Relaxed structures: Ba4AuGa

In Ba4AuGa, one Ba atom in 16 (next to 5 Ba and 4 Ga) was replaced by Y or La. All runs used one cell of 24 atoms, in which the atoms and the lattice relaxed.

Ba4AuGa (P4/mmm), relaxed in PBEsol:
{"group": "P4/mmm", "cell": {"a": 4.019, "c": 14.859}, "sites": [["Au", "1a", 0, 0, 0], ["Ba", "2g", 0, 0, 0.3745], ["Ba", "2h", 0.5, 0.5, 0.1221], ["Ga", "1d", 0.5, 0.5, 0.5]]}

Ba4AuGa (P4/mmm), relaxed in r2SCAN+SOC:
{"group": "P4/mmm", "cell": {"a": 4.086, "c": 15.599}, "sites": [["Au", "1a", 0, 0, 0], ["Ba", "2g", 0, 0, 0.3773], ["Ba", "2h", 0.5, 0.5, 0.1186], ["Ga", "1d", 0.5, 0.5, 0.5]]}

Ba4AuGa (P4/mmm), relaxed in HSE06:
{"group": "P4/mmm", "cell": {"a": 4.119, "c": 15.575}, "sites": [["Au", "1a", 0, 0, 0], ["Ba", "2g", 0, 0, 0.3766], ["Ba", "2h", 0.5, 0.5, 0.1204], ["Ga", "1d", 0.5, 0.5, 0.5]]}

Ba4AuGa (P4/mmm), relaxed in HISS:
{"group": "P4/mmm", "cell": {"a": 4.124, "c": 15.625}, "sites": [["Au", "1a", 0, 0, 0], ["Ba", "2g", 0, 0, 0.3769], ["Ba", "2h", 0.5, 0.5, 0.1204], ["Ga", "1d", 0.5, 0.5, 0.5]]}

Y substituting for Ba (next to 5 Ba and 4 Ga) in Ba4AuGa (P4/mmm), 1 in 16, relaxed in r2SCAN:
{"group": "I4mm", "cell": {"a": 8.086, "c": 30.762}, "sites": [["Au", "2a", 0, 0, 0.0018], ["Au", "2a", 0, 0, 0.5023], ["Au", "4b", 0, 0.5, 0.004], ["Ba", "2a", 0, 0, 0.3188], ["Ba", "2a", 0, 0, 0.6917], ["Ba", "2a", 0, 0, 0.809], ["Ba", "4b", 0, 0.5, 0.1809], ["Ba", "4b", 0, 0.5, 0.3077], ["Ba", "8c", 0.2481, 0.2481, 0.0639], ["Ba", "8c", 0.2494, 0.2494, 0.9421], ["Ga", "8c", 0.2283, 0.2283, 0.2428], ["Y", "2a", 0, 0, 0.1957]]}

Y substituting for Ba (next to 5 Ba and 4 Ga) in Ba4AuGa (P4/mmm), 1 in 16, relaxed in PBEsol:
{"group": "I4mm", "cell": {"a": 7.96, "c": 29.348}, "sites": [["Au", "2a", 0, 0, 0.0016], ["Au", "2a", 0, 0, 0.5028], ["Au", "4b", 0, 0.5, 0.004], ["Ba", "2a", 0, 0, 0.3186], ["Ba", "2a", 0, 0, 0.6896], ["Ba", "2a", 0, 0, 0.8096], ["Ba", "4b", 0, 0.5, 0.1807], ["Ba", "4b", 0, 0.5, 0.3089], ["Ba", "8c", 0.2476, 0.2476, 0.0653], ["Ba", "8c", 0.2497, 0.2497, 0.9407], ["Ga", "8c", 0.2325, 0.2325, 0.2429], ["Y", "2a", 0, 0, 0.195]]}

Y substituting for Ba (next to 5 Ba and 4 Ga) in Ba4AuGa (P4/mmm), 1 in 16, relaxed in r2SCAN+SOC:
{"group": "I4mm", "cell": {"a": 8.073, "c": 30.835}, "sites": [["Au", "2a", 0, 0, 0.0017], ["Au", "2a", 0, 0, 0.5021], ["Au", "4b", 0, 0.5, 0.004], ["Ba", "2a", 0, 0, 0.3189], ["Ba", "2a", 0, 0, 0.6918], ["Ba", "2a", 0, 0, 0.8089], ["Ba", "4b", 0, 0.5, 0.1808], ["Ba", "4b", 0, 0.5, 0.3076], ["Ba", "8c", 0.2482, 0.2482, 0.0634], ["Ba", "8c", 0.2494, 0.2494, 0.9424], ["Ga", "8c", 0.2288, 0.2288, 0.243], ["Y", "2a", 0, 0, 0.1963]]}

Y substituting for Ba (next to 5 Ba and 4 Ga) in Ba4AuGa (P4/mmm), 1 in 16, relaxed in HSE06:
{"group": "I4mm", "cell": {"a": 8.129, "c": 30.811}, "sites": [["Au", "2a", 0, 0, 0.0021], ["Au", "2a", 0, 0, 0.5024], ["Au", "4b", 0, 0.5, 0.004], ["Ba", "2a", 0, 0, 0.3188], ["Ba", "2a", 0, 0, 0.6909], ["Ba", "2a", 0, 0, 0.8095], ["Ba", "4b", 0, 0.5, 0.1811], ["Ba", "4b", 0, 0.5, 0.3088], ["Ba", "8c", 0.248, 0.248, 0.0646], ["Ba", "8c", 0.2494, 0.2494, 0.9417], ["Ga", "8c", 0.2255, 0.2255, 0.2425], ["Y", "2a", 0, 0, 0.1931]]}

Y substituting for Ba (next to 5 Ba and 4 Ga) in Ba4AuGa (P4/mmm), 1 in 16, relaxed in HISS (doubtful: this method may have relaxed the cell to another structure than the given one):
{"group": "I4mm", "cell": {"a": 8.025, "c": 31.384}, "sites": [["Au", "2a", 0, 0, 0.0023], ["Au", "2a", 0, 0, 0.5019], ["Au", "4b", 0, 0.5, 0.0033], ["Ba", "2a", 0, 0, 0.3269], ["Ba", "2a", 0, 0, 0.6914], ["Ba", "2a", 0, 0, 0.8102], ["Ba", "4b", 0, 0.5, 0.1846], ["Ba", "4b", 0, 0.5, 0.3097], ["Ba", "8c", 0.2486, 0.2486, 0.9419], ["Ba", "8c", 0.2492, 0.2492, 0.0641], ["Ga", "8c", 0.1905, 0.1905, 0.2428], ["Y", "2a", 0, 0, 0.1769]]}

La substituting for Ba (next to 5 Ba and 4 Ga) in Ba4AuGa (P4/mmm), 1 in 16, relaxed in r2SCAN:
{"group": "I4mm", "cell": {"a": 8.132, "c": 30.931}, "sites": [["Au", "2a", 0, 0, 0.0007], ["Au", "2a", 0, 0, 0.5012], ["Au", "4b", 0, 0.5, 0.0023], ["Ba", "2a", 0, 0, 0.3168], ["Ba", "2a", 0, 0, 0.691], ["Ba", "2a", 0, 0, 0.8106], ["Ba", "4b", 0, 0.5, 0.1828], ["Ba", "4b", 0, 0.5, 0.3079], ["Ba", "8c", 0.2488, 0.2488, 0.062], ["Ba", "8c", 0.2498, 0.2498, 0.9414], ["Ga", "8c", 0.2406, 0.2406, 0.2455], ["La", "2a", 0, 0, 0.1983]]}

La substituting for Ba (next to 5 Ba and 4 Ga) in Ba4AuGa (P4/mmm), 1 in 16, relaxed in PBEsol:
{"group": "I4mm", "cell": {"a": 8.002, "c": 29.368}, "sites": [["Au", "2a", 0, 0, 0.0005], ["Au", "2a", 0, 0, 0.5017], ["Au", "4b", 0, 0.5, 0.0025], ["Ba", "2a", 0, 0, 0.3154], ["Ba", "2a", 0, 0, 0.6891], ["Ba", "2a", 0, 0, 0.8114], ["Ba", "4b", 0, 0.5, 0.1824], ["Ba", "4b", 0, 0.5, 0.3094], ["Ba", "8c", 0.2482, 0.2482, 0.0638], ["Ba", "8c", 0.2499, 0.2499, 0.4397], ["Ga", "8c", 0.2433, 0.2433, 0.2455], ["La", "2a", 0, 0, 0.1971]]}

La substituting for Ba (next to 5 Ba and 4 Ga) in Ba4AuGa (P4/mmm), 1 in 16, relaxed in r2SCAN+SOC:
{"group": "I4mm", "cell": {"a": 8.117, "c": 31.02}, "sites": [["Au", "2a", 0, 0, 0.0006], ["Au", "2a", 0, 0, 0.5011], ["Au", "4b", 0, 0.5, 0.0023], ["Ba", "2a", 0, 0, 0.317], ["Ba", "2a", 0, 0, 0.6913], ["Ba", "2a", 0, 0, 0.8107], ["Ba", "4b", 0, 0.5, 0.1828], ["Ba", "4b", 0, 0.5, 0.3077], ["Ba", "8c", 0.2488, 0.2488, 0.0615], ["Ba", "8c", 0.2498, 0.2498, 0.9417], ["Ga", "8c", 0.2406, 0.2406, 0.2456], ["La", "2a", 0, 0, 0.1986]]}

La substituting for Ba (next to 5 Ba and 4 Ga) in Ba4AuGa (P4/mmm), 1 in 16, relaxed in HSE06:
{"group": "I4mm", "cell": {"a": 8.173, "c": 31.004}, "sites": [["Au", "2a", 0, 0, 0.0009], ["Au", "2a", 0, 0, 0.5012], ["Au", "4b", 0, 0.5, 0.0024], ["Ba", "2a", 0, 0, 0.3175], ["Ba", "2a", 0, 0, 0.6907], ["Ba", "2a", 0, 0, 0.8111], ["Ba", "4b", 0, 0.5, 0.1825], ["Ba", "4b", 0, 0.5, 0.3082], ["Ba", "8c", 0.2488, 0.2488, 0.0625], ["Ba", "8c", 0.2497, 0.2497, 0.941], ["Ga", "8c", 0.2394, 0.2394, 0.2453], ["La", "2a", 0, 0, 0.1972]]}

La substituting for Ba (next to 5 Ba and 4 Ga) in Ba4AuGa (P4/mmm), 1 in 16, relaxed in HISS:
{"group": "I4mm", "cell": {"a": 8.18, "c": 31.116}, "sites": [["Au", "2a", 0, 0, 0.0009], ["Au", "2a", 0, 0, 0.5013], ["Au", "4b", 0, 0.5, 0.0024], ["Ba", "2a", 0, 0, 0.3175], ["Ba", "2a", 0, 0, 0.6911], ["Ba", "2a", 0, 0, 0.8108], ["Ba", "4b", 0, 0.5, 0.1827], ["Ba", "4b", 0, 0.5, 0.3081], ["Ba", "8c", 0.2488, 0.2488, 0.0626], ["Ba", "8c", 0.2497, 0.2497, 0.9409], ["Ga", "8c", 0.2385, 0.2385, 0.2453], ["La", "2a", 0, 0, 0.1967]]}
